Rh3Ru5 (I-4m2)

This crystal was built from Rh3Pt5 (I-4m2) by replacing Pt by Ru.

How was it computed?
The geometry is from r2SCAN (VASP, 450 eV cutoff) under symmetry constraints. Single-point runs followed with RPA@r2SCAN (VASP). Values from the machine-learned potential PET-OMAD-S and BEEF-vdW (VASP) follow a separate relaxation.

Computing times, on virtual CPUs of a shared AMD EPYC server
Method | k-points | One run
r2SCAN (VASP) | 10×10×10 | 6.8 min on 2 CPUs
BEEF-vdW (VASP) | 10×10×10 | 2.3 min on 4 CPUs
RPA@r2SCAN (VASP) | n/a | 2.1 h on 16 CPUs
PET-OMAD-S | n/a | under 1 s on 1 CPU
One run is the wall time to compute the 8-atom cell from scratch, at fixed geometry with those k-points, plus any analysis of its bands, orbitals and charges, which differs between methods. The RPA's time for a cell covers about twenty starts of its program, on the primitive cell and several k-meshes, which count as one run.

The RPA's numerical error is about 5 meV per atom in a crystal with a clear gap and 15 in one without, or at times three times that, so it doesn't resolve smaller differences. BEEF-vdW is a GGA with nonlocal correlation for dispersion forces, fitted with surface chemistry in mind. The density of states is a broadened average over interpolated bands, and can be 20% or more from the value at the Fermi level itself.

Where are the atoms?
The crystal is tetragonal (I-4m2). Its primitive cell in extended XYZ format, in Å:
8
Lattice="0 -3.7944 0 -3.7944 0 0 1.8972 -1.8972 -7.5801" pbc="T T T"
Rh 0 0 0
Rh 0 -1.897 -5.655
Rh 0 -1.897 -1.925
Ru -1.897 -1.897 0
Ru -1.897 -1.897 -3.818
Ru 0 -3.794 -3.762
Ru -1.897 -3.794 -5.697
Ru -1.897 -3.794 -1.883

What does the calculation predict?
Formation energy (eV/atom): r2SCAN gives 0.061, RPA@r2SCAN gives 0.060, PET-OMAD-S gives 0.080, BEEF-vdW gives 0.057
Volume per atom (Å³): r2SCAN gives 13.64, PET-OMAD-S gives 13.39, BEEF-vdW gives 14.05
Bulk modulus (GPa): PET-OMAD-S gives 304
Density of states at E_F (states/eV per atom): r2SCAN gives 0.99, BEEF-vdW gives 1.11

It has no band gap in r2SCAN, and the states at the Fermi level are mainly Ru d and Rh d.

What is known of its stability?
At 0 K, PET-OMAD-S finds no imaginary vibration in a supercell of 32 atoms. In r2SCAN it is unstable against its elements.